Crystal record: NaCrP2S7 (C2)

The starting structure is that of KCrP2S7 (C2), with K replaced by Na.

The geometry is from PBE (VASP, 500 eV cutoff) under symmetry constraints. Single-point runs followed with the hybrid PBE0 (VASP). Values from the machine-learned potential PET-OMat-S follow a separate relaxation.

Computing times, on virtual CPUs of a shared server
Method | k-points | One run
PBE (VASP) | 4×4×4 | not given
rSCAN (Quantum ESPRESSO) | 4×4×4 | 4.6 min on 16 CPUs
PBE0 (VASP) | 2×2×2 | not given
PET-OMat-S | n/a | under 1 s on 1 CPU
One run is the wall time to compute the 11-atom cell from scratch, at fixed geometry with those k-points, plus any analysis of its bands, orbitals and charges, which differs between methods.

The PBE0 k-mesh misses a band edge, which was reached by a step of 0.11 eV along the PBE bands. The formation energy's elemental references include orthorhombic P and the S8 molecule. Bulk NaCrP2S7 was computed with parallel spins. At its relaxed geometry under PBE, one antiparallel start ends within 15 meV per magnetic atom, so the true order is left open.

The crystal is monoclinic (C2). Its primitive cell in extended XYZ format, in Å:
11
Lattice="-6.5177 -0.0002 -0.0006 0.7828 -6.4705 -0.0006 1.0237 1.1551 6.4984" pbc="T T T"
Na -0.174 -4.592 3.249
P 0.079 -2.315 0.468
P -2.403 -5.116 6.029
S -6.251 -0.236 -0.001
S -2.244 -0.187 5.101
S -1.506 -2.265 1.754
S -2.644 -3.549 4.744
S -2.501 -5.418 1.132
S 0.367 -2.182 5.366
S -4.795 -3.066 1.396
Cr -2.788 -3.306 -0.001

Band gap (eV): PBE gives 1.22, PBE0 gives 3.58
Formation energy (eV/atom): PBE gives −0.496, PET-OMat-S gives −0.509
Spin moment per atom (μB): PBE gives 0.27, PBE0 gives 0.27
Volume per atom (Å³): PBE gives 24.91, PET-OMat-S gives 25.52

In PBE the valence edge is mainly Cr d and S p; the conduction edge is mainly Cr d. In ABINIT, PBE gives a band gap of 1.32 eV.

At 0 K, PBE finds no imaginary vibration at the zone centre, though PET-OMat-S finds almost no stiffness against one strain.